Relaxed structures: TiV3

Films of TiV3 with (100) faces were cut to different thicknesses. Each has the bulk's composition, and bare surfaces. The in-plane lattice was held at the bulk's, and all atoms relaxed.

TiV3 (P4/nmm), relaxed in r2SCAN+rVV10:
{"group": "P4/nmm", "origin": 2, "cell": {"a": 3.002, "c": 12.558}, "sites": [["Ti", "2c", 0.25, 0.25, 0.922], ["V", "2c", 0.25, 0.25, 0.2116], ["V", "2c", 0.25, 0.25, 0.4406], ["V", "2c", 0.25, 0.25, 0.6771]]}

The (100) surface of TiV3 (P4/nmm), 4.5 Å film, relaxed in r2SCAN:
12
Lattice="3.0091 0 0 0 12.5938 0 0 0 15.981" pbc="T T F"
Ti 1.505 0.931 6.537
V 1.505 3.999 6.721
V 1.505 7.065 6.716
V 1.505 10.025 6.664
V 0 2.495 7.991
V 0 5.548 7.991
V 0 8.614 7.991
Ti 0 11.698 7.991
V 1.505 3.999 9.26
V 1.505 7.065 9.265
V 1.505 10.025 9.317
Ti 1.505 0.931 9.444

The (100) surface of TiV3 (P4/nmm), 4.5 Å film, relaxed in PBEsol:
12
Lattice="2.9823 0 0 0 12.4607 0 0 0 15.981" pbc="T T F"
Ti 1.491 0.919 6.543
V 1.491 3.954 6.72
V 1.491 6.99 6.714
V 1.491 9.934 6.67
V 0 2.456 7.991
V 0 5.482 7.991
V 0 8.519 7.991
Ti 0 11.581 7.991
V 1.491 3.954 9.261
V 1.491 6.99 9.267
V 1.491 9.934 9.311
Ti 1.491 0.919 9.438

The (100) surface of TiV3 (P4/nmm), 4.5 Å film, relaxed in r2SCAN+rVV10:
12
Lattice="3.0013 0 0 0 12.559 0 0 0 15.981" pbc="T T F"
Ti 1.501 0.925 6.534
V 1.501 3.989 6.719
V 1.501 7.046 6.713
V 1.501 10 6.661
V 0 2.487 7.991
V 0 5.532 7.991
V 0 8.59 7.991
Ti 0 11.668 7.991
V 1.501 3.989 9.262
V 1.501 7.046 9.268
V 1.501 10 9.32
Ti 1.501 0.925 9.447

The (100) surface of TiV3 (P4/nmm), 6.0 Å film, relaxed in r2SCAN:
16
Lattice="3.0091 0 0 0 12.5938 0 0 0 17.4715" pbc="T T F"
Ti 1.505 0.83 6.477
V 1.505 3.912 6.626
V 1.505 7.047 6.653
V 1.505 9.906 6.664
V 0 2.538 7.875
V 0 5.556 7.978
Ti 0 11.639 8.035
V 0 8.542 8.055
Ti 1.505 0.955 9.436
V 1.505 4.052 9.417
V 1.505 7.038 9.493
V 1.505 10.056 9.597
V 0 2.688 10.808
V 0 5.547 10.818
V 0 8.682 10.845
Ti 0 11.764 10.995

The (100) surface of TiV3 (P4/nmm), 6.0 Å film, relaxed in PBEsol:
16
Lattice="2.9823 0 0 0 12.4607 0 0 0 17.4715" pbc="T T F"
Ti 1.491 0.83 6.481
V 1.491 3.852 6.641
V 1.491 6.966 6.67
V 1.491 9.815 6.678
V 0 2.489 7.903
V 0 5.493 7.981
Ti 0 11.536 8.013
V 0 8.459 8.063
V 1.491 4.002 9.409
Ti 1.491 0.925 9.459
V 1.491 6.968 9.491
V 1.491 9.972 9.568
V 0 2.645 10.794
V 0 5.494 10.802
V 0 8.609 10.831
Ti 0 11.631 10.99

The (100) surface of TiV3 (P4/nmm), 6.0 Å film, relaxed in r2SCAN+rVV10:
16
Lattice="3.0013 0 0 0 12.559 0 0 0 17.4715" pbc="T T F"
Ti 1.501 0.826 6.474
V 1.501 3.906 6.626
V 1.501 7.03 6.648
V 1.501 9.884 6.659
V 0 2.53 7.877
V 0 5.541 7.981
Ti 0 11.608 8.036
V 0 8.52 8.056
Ti 1.501 0.951 9.436
V 1.501 4.039 9.416
V 1.501 7.018 9.49
V 1.501 10.029 9.595
V 0 2.675 10.812
V 0 5.529 10.823
V 0 8.653 10.846
Ti 0 11.733 10.998

The (100) surface of TiV3 (P4/nmm), 7.5 Å film, relaxed in r2SCAN:
20
Lattice="3.0091 0 0 0 12.5938 0 0 0 18.962" pbc="T T F"
Ti 1.505 0.9 6.503
V 1.505 4.017 6.697
V 1.505 7.085 6.701
V 1.505 9.985 6.679
V 0 2.578 7.881
V 0 5.538 7.977
V 0 8.565 7.963
Ti 0 11.687 8.035
Ti 1.505 0.998 9.481
V 1.505 4.055 9.481
V 1.505 7.034 9.481
V 1.505 9.975 9.481
Ti 0 11.687 10.927
V 0 5.538 10.985
V 0 8.565 10.999
V 0 2.578 11.081
V 1.505 4.017 12.265
V 1.505 7.085 12.261
V 1.505 9.985 12.283
Ti 1.505 0.9 12.459

The (100) surface of TiV3 (P4/nmm), 7.5 Å film, relaxed in PBEsol:
20
Lattice="2.9823 0 0 0 12.4607 0 0 0 18.962" pbc="T T F"
Ti 1.491 0.893 6.508
V 1.491 3.966 6.718
V 1.491 7.003 6.719
V 1.491 9.903 6.688
V 0 2.527 7.904
V 0 5.479 7.99
V 0 8.483 7.976
Ti 0 11.569 8.008
Ti 1.491 0.966 9.481
V 1.491 4.001 9.481
V 1.491 6.969 9.481
V 1.491 9.892 9.481
V 0 5.479 10.972
V 0 8.483 10.986
Ti 0 11.569 10.954
V 0 2.527 11.058
V 1.491 3.966 12.244
V 1.491 7.003 12.243
V 1.491 9.903 12.274
Ti 1.491 0.893 12.454

The (100) surface of TiV3 (P4/nmm), 7.5 Å film, relaxed in r2SCAN+rVV10:
20
Lattice="3.0013 0 0 0 12.559 0 0 0 18.962" pbc="T T F"
Ti 1.501 0.894 6.501
V 1.501 4.007 6.698
V 1.501 7.068 6.7
V 1.501 9.961 6.677
V 0 2.567 7.885
V 0 5.522 7.981
V 0 8.541 7.967
Ti 0 11.656 8.039
Ti 1.501 0.994 9.481
V 1.501 4.04 9.481
V 1.501 7.014 9.481
V 1.501 9.95 9.481
Ti 0 11.656 10.923
V 0 5.522 10.981
V 0 8.541 10.995
V 0 2.567 11.077
V 1.501 4.007 12.264
V 1.501 7.068 12.262
V 1.501 9.961 12.285
Ti 1.501 0.894 12.461

The (100) surface of TiV3 (P4/nmm), 8.9 Å film, relaxed in r2SCAN:
24
Lattice="3.0091 0 0 0 12.5938 0 0 0 20.4525" pbc="T T F"
Ti 1.505 0.88 6.485
V 1.505 3.987 6.667
V 1.505 7.053 6.714
V 1.505 9.989 6.657
V 0 2.56 7.863
V 0 5.541 7.98
V 0 8.556 7.999
Ti 0 11.654 7.968
Ti 1.505 0.975 9.431
V 1.505 4.042 9.421
V 1.505 7.042 9.472
V 1.505 9.968 9.466
V 0 2.626 10.987
V 0 5.552 10.981
V 0 8.552 11.032
Ti 0 11.619 11.022
Ti 1.505 0.94 12.485
V 1.505 4.038 12.454
V 1.505 7.053 12.472
V 1.505 10.033 12.589
V 0 5.541 13.738
V 0 2.605 13.795
V 0 8.606 13.785
Ti 0 11.714 13.968

The (100) surface of TiV3 (P4/nmm), 8.9 Å film, relaxed in PBEsol:
24
Lattice="2.9823 0 0 0 12.4607 0 0 0 20.4525" pbc="T T F"
Ti 1.491 0.869 6.489
V 1.491 3.942 6.691
V 1.491 6.983 6.734
V 1.491 9.892 6.678
V 0 2.514 7.882
V 0 5.482 8
V 0 8.472 8.024
Ti 0 11.547 7.962
Ti 1.491 0.946 9.429
V 1.491 3.983 9.427
V 1.491 6.971 9.479
V 1.491 9.894 9.473
V 0 2.567 10.98
V 0 5.49 10.974
V 0 8.478 11.026
Ti 0 11.515 11.023
V 1.491 3.989 12.429
Ti 1.491 0.913 12.491
V 1.491 6.978 12.452
V 1.491 9.947 12.571
V 0 5.478 13.719
V 0 2.569 13.774
V 0 8.519 13.762
Ti 0 11.591 13.963

The (100) surface of TiV3 (P4/nmm), 8.9 Å film, relaxed in r2SCAN+rVV10:
24
Lattice="3.0013 0 0 0 12.559 0 0 0 20.4525" pbc="T T F"
Ti 1.501 0.878 6.485
V 1.501 3.982 6.67
V 1.501 7.04 6.713
V 1.501 9.965 6.655
V 0 2.553 7.87
V 0 5.526 7.985
V 0 8.534 8.003
Ti 0 11.625 7.972
Ti 1.501 0.971 9.434
V 1.501 4.03 9.423
V 1.501 7.022 9.472
V 1.501 9.943 9.467
V 0 2.616 10.985
V 0 5.537 10.981
V 0 8.529 11.03
Ti 0 11.588 11.019
V 1.501 4.025 12.449
Ti 1.501 0.934 12.48
V 1.501 7.033 12.468
V 1.501 10.006 12.583
V 0 5.519 13.739
V 0 2.594 13.797
V 0 8.577 13.783
Ti 0 11.681 13.967
